Relaxed structures: LiNbO3

In LiNbO3, every O atom was replaced by S or Se. Each began in the structure of LiNbO3, and the atoms and the lattice relaxed within its symmetry.

LiNbO3 (R-3c), unstable to distortion according to a learned potential, relaxed in PBE (CP2K):
{"group": "R-3c", "cell": {"a": 5.244, "c": 13.797}, "sites": [["Li", "6a", 0, 0, 0.25], ["Nb", "6b", 0, 0, 0], ["O", "18e", 0, 0.3803, 0.25]]}

LiNbS3 (R-3c), unstable to distortion according to a learned potential, relaxed in PBE (CP2K):
{"group": "R-3c", "cell": {"a": 6.478, "c": 16.45}, "sites": [["Li", "6a", 0, 0, 0.25], ["Nb", "6b", 0, 0, 0], ["S", "18e", 0, 0.3771, 0.25]]}

LiNbSe3 (R-3c), unstable to distortion according to a learned potential, relaxed in PBEsol (VASP):
{"group": "R-3c", "cell": {"a": 6.75, "c": 16.713}, "sites": [["Li", "6a", 0, 0, 0.25], ["Nb", "6b", 0, 0, 0], ["Se", "18e", 0, 0.3738, 0.25]]}

LiNbSe3 (R-3c), unstable to distortion according to a learned potential, relaxed in PBE (CP2K):
{"group": "R-3c", "cell": {"a": 6.838, "c": 17.16}, "sites": [["Li", "6a", 0, 0, 0.25], ["Nb", "6b", 0, 0, 0], ["Se", "18e", 0, 0.373, 0.25]]}
